Relaxed structures: Pb3S2Te

In Pb3S2Te, one Te atom in 4 was replaced by Cl, As or Se. All runs used one cell of 24 atoms, in which the atoms and the lattice relaxed.

Cl substituting for Te in Pb3S2Te (P-3m1), 1 in 4, relaxed in r2SCAN:
{"group": "P-3m1", "cell": {"a": 8.654, "c": 10.714}, "sites": [["Cl", "1b", 0, 0, 0.5], ["Pb", "1a", 0, 0, 0], ["Pb", "2d", "1/3", "2/3", 0.6899], ["Pb", "3e", 0, 0.5, 0], ["Pb", "6i", 0.1668, 0.3337, 0.3099], ["S", "2d", "1/3", "2/3", 0.1666], ["S", "6i", 0.1671, 0.3341, 0.8451], ["Te", "3f", 0, 0.5, 0.5]]}

Cl substituting for Te in Pb3S2Te (P-3m1), 1 in 4, relaxed in PBE:
{"group": "P-3m1", "cell": {"a": 8.702, "c": 10.782}, "sites": [["Cl", "1b", 0, 0, 0.5], ["Pb", "1a", 0, 0, 0], ["Pb", "2d", "1/3", "2/3", 0.6899], ["Pb", "3e", 0, 0.5, 0], ["Pb", "6i", 0.1671, 0.3342, 0.3099], ["S", "2d", "1/3", "2/3", 0.1659], ["S", "6i", 0.1669, 0.3339, 0.8447], ["Te", "3f", 0, 0.5, 0.5]]}

As substituting for Te in Pb3S2Te (P-3m1), 1 in 4, relaxed in r2SCAN:
{"group": "P-3m1", "cell": {"a": 8.624, "c": 10.598}, "sites": [["As", "1b", 0, 0, 0.5], ["Pb", "1a", 0, 0, 0], ["Pb", "2d", "1/3", "2/3", 0.6917], ["Pb", "3e", 0, 0.5, 0], ["Pb", "6i", 0.1586, 0.3173, 0.3219], ["S", "2d", "1/3", "2/3", 0.1584], ["S", "6i", 0.1664, 0.3328, 0.8435], ["Te", "3f", 0, 0.5, 0.5]]}

As substituting for Te in Pb3S2Te (P-3m1), 1 in 4, relaxed in PBE:
{"group": "P-3m1", "cell": {"a": 8.67, "c": 10.678}, "sites": [["As", "1b", 0, 0, 0.5], ["Pb", "1a", 0, 0, 0], ["Pb", "2d", "1/3", "2/3", 0.6915], ["Pb", "3e", 0, 0.5, 0], ["Pb", "6i", 0.1588, 0.3177, 0.3215], ["S", "2d", "1/3", "2/3", 0.1586], ["S", "6i", 0.1664, 0.3329, 0.8435], ["Te", "3f", 0, 0.5, 0.5]]}

Se substituting for Te in Pb3S2Te (P-3m1), 1 in 4, relaxed in r2SCAN:
{"group": "P-3m1", "cell": {"a": 8.671, "c": 10.616}, "sites": [["Pb", "1a", 0, 0, 0], ["Pb", "2d", "1/3", "2/3", 0.6903], ["Pb", "3e", 0, 0.5, 0], ["Pb", "6i", 0.1628, 0.3255, 0.3161], ["S", "2d", "1/3", "2/3", 0.1622], ["S", "6i", 0.1667, 0.3334, 0.8439], ["Se", "1b", 0, 0, 0.5], ["Te", "3f", 0, 0.5, 0.5]]}

Se substituting for Te in Pb3S2Te (P-3m1), 1 in 4, relaxed in PBE:
{"group": "P-3m1", "cell": {"a": 8.715, "c": 10.691}, "sites": [["Pb", "1a", 0, 0, 0], ["Pb", "2d", "1/3", "2/3", 0.6902], ["Pb", "3e", 0, 0.5, 0], ["Pb", "6i", 0.1628, 0.3256, 0.3161], ["S", "2d", "1/3", "2/3", 0.1622], ["S", "6i", 0.1667, 0.3333, 0.8437], ["Se", "1b", 0, 0, 0.5], ["Te", "3f", 0, 0.5, 0.5]]}
